Relaxed structures: MgZnO2

Biaxial strain was applied to MgZnO2 in the (0001) plane. Positive strain is tensile. The atoms and the rest of the lattice relaxed, so that the only stress is the imposed one.

MgZnO2 (P3m1), -2% biaxial strain in the (0001) plane, relaxed in PBE (VASP):
{"group": "P3m1", "cell": {"a": 3.234, "c": 5.308}, "sites": [["Mg", "1a", 0, 0, 0.4984], ["O", "1a", 0, 0, 0.8736], ["O", "1c", "2/3", "1/3", 0.3826], ["Zn", "1c", "2/3", "1/3", 0.006]]}

MgZnO2 (P3m1), -1% biaxial strain in the (0001) plane, relaxed in PBE (VASP):
{"group": "P3m1", "cell": {"a": 3.267, "c": 5.26}, "sites": [["Mg", "1a", 0, 0, 0.4963], ["O", "1a", 0, 0, 0.8761], ["O", "1c", "2/3", "1/3", 0.3847], ["Zn", "1c", "2/3", "1/3", 0.0036]]}

MgZnO2 (P3m1), +2% biaxial strain in the (0001) plane, other dimensions held, relaxed in PBE (VASP):
{"group": "P3m1", "cell": {"a": 3.366, "c": 5.208}, "sites": [["Mg", "1a", 0, 0, 0.4921], ["O", "1a", 0, 0, 0.8814], ["O", "1c", "2/3", "1/3", 0.3884], ["Zn", "1c", "2/3", "1/3", 0.9988]]}
